Relaxed structures: NbWS4

Biaxial strain was applied to a sheet of NbWS4 in its plane. Positive strain is tensile. Only the atoms relaxed in the strained cells.

A sheet of NbWS4, relaxed in r2SCAN:
6
Lattice="3.273 0 0 0 5.6889 0 0 0 16.153" pbc="T T F"
S 1.637 0.979 6.514
S 0 3.759 6.552
Nb 0 0.032 8.075
W 1.637 2.817 8.075
S 1.637 0.979 9.635
S 0 3.759 9.597

A sheet of NbWS4, +0.8% biaxial strain in its plane, relaxed in r2SCAN:
6
Lattice="3.2993 0 0 0 5.7338 0 0 0 16.153" pbc="T T F"
S 1.65 0.989 6.523
S 0 3.787 6.56
Nb 0 0.032 8.075
W 1.65 2.84 8.075
S 1.65 0.989 9.626
S 0 3.787 9.589

A sheet of NbWS4, +1.6% biaxial strain in its plane, relaxed in r2SCAN:
6
Lattice="3.3255 0 0 0 5.7793 0 0 0 16.153" pbc="T T F"
S 1.663 0.998 6.532
S 0 3.815 6.568
Nb 0 0.033 8.075
W 1.663 2.863 8.075
S 1.663 0.998 9.617
S 0 3.815 9.581

A sheet of NbWS4, +2.4% biaxial strain in its plane, relaxed in r2SCAN:
6
Lattice="3.3517 0 0 0 5.8248 0 0 0 16.153" pbc="T T F"
S 1.676 1.008 6.541
S 0 3.843 6.576
Nb 0 0.033 8.075
W 1.676 2.886 8.075
S 1.676 1.008 9.608
S 0 3.843 9.573
